Relaxed structures: Bi2Se2Te

Sheets with different numbers of (0001) layers were taken from layered Bi2Se2Te, stacked as in the bulk. Each sheet stands free in vacuum, and its atoms and in-plane lattice relaxed.

A sheet of Bi2Se2Te (R3m), 3 layers, relaxed in HSE06+D3 (VASP):
15
Lattice="4.2074 0 0 -2.1037 3.6437 0 0 0 39.9695" pbc="T T F"
Se 2.104 1.215 6.428
Bi 0 2.429 7.922
Se 0 0 9.823
Bi 2.104 1.215 11.706
Te 0 2.429 13.489
Se 0 0 16.46
Bi 2.104 1.215 17.96
Se 0 2.429 19.85
Bi 0 0 21.731
Te 2.104 1.215 23.513
Se 0 2.429 26.481
Bi 0 0 27.983
Se 2.104 1.215 29.875
Bi 0 2.429 31.763
Te 0 0 33.544

A sheet of Bi2Se2Te (R3m), 3 layers, relaxed in rVV10 (our DFT code):
15
Lattice="4.3013 0 0 -2.1506 3.725 0 0 0 39.9695" pbc="T T F"
Se 2.151 1.242 6.444
Bi 0 2.483 7.975
Se 0 0 9.914
Bi 2.151 1.242 11.833
Te 0 2.483 13.661
Se 0 0 16.372
Bi 2.151 1.242 17.925
Se 0 2.483 19.847
Bi 0 0 21.773
Te 2.151 1.242 23.598
Se 0 2.483 26.308
Bi 0 0 27.863
Se 2.151 1.242 29.783
Bi 0 2.483 31.708
Te 0 0 33.525

A sheet of Bi2Se2Te (R3m), 3 layers, relaxed in r2SCAN+D3(BJ) (our DFT code):
15
Lattice="4.2194 0 0 -2.1097 3.6541 0 0 0 39.9695" pbc="T T F"
Se 2.11 1.218 6.454
Bi 0 2.436 7.956
Se 0 0 9.861
Bi 2.11 1.218 11.748
Te 0 2.436 13.543
Se 0 0 16.445
Bi 2.11 1.218 17.956
Se 0 2.436 19.846
Bi 0 0 21.735
Te 2.11 1.218 23.527
Se 0 2.436 26.431
Bi 0 0 27.943
Se 2.11 1.218 29.835
Bi 0 2.436 31.728
Te 0 0 33.52
